Relaxed structures: LiTaO3

In LiTaO3, every Li atom was replaced by Na or K. Each began in the structure of LiTaO3, and the atoms and the lattice relaxed within its symmetry.

LiTaO3 (P4/mbm), unstable to distortion according to a learned potential, relaxed in PBE (Quantum ESPRESSO):
{"group": "P4/mbm", "cell": {"a": 5.424, "c": 3.944}, "sites": [["Li", "2c", 0, 0.5, 0.5], ["O", "2b", 0, 0, 0.5], ["O", "4g", 0.1789, 0.3211, 0], ["Ta", "2a", 0, 0, 0]]}

LiTaO3 (P4/mbm), unstable to distortion according to a learned potential, relaxed in r2SCAN (VASP):
{"group": "P4/mbm", "cell": {"a": 5.38, "c": 3.92}, "sites": [["Li", "2c", 0, 0.5, 0.5], ["O", "2b", 0, 0, 0.5], ["O", "4g", 0.1777, 0.3223, 0], ["Ta", "2a", 0, 0, 0]]}

NaTaO3 (P4/mbm), relaxed in PBE (Quantum ESPRESSO):
{"group": "P4/mbm", "cell": {"a": 5.548, "c": 3.987}, "sites": [["Na", "2c", 0, 0.5, 0.5], ["O", "2b", 0, 0, 0.5], ["O", "4g", 0.2033, 0.2967, 0], ["Ta", "2a", 0, 0, 0]]}

KTaO3 (Pm-3m), relaxed in PBE (Quantum ESPRESSO):
{"group": "Pm-3m", "cell": {"a": 4.026}, "sites": [["K", "1b", 0.5, 0.5, 0.5], ["O", "3d", 0, 0, 0.5], ["Ta", "1a", 0, 0, 0]]}
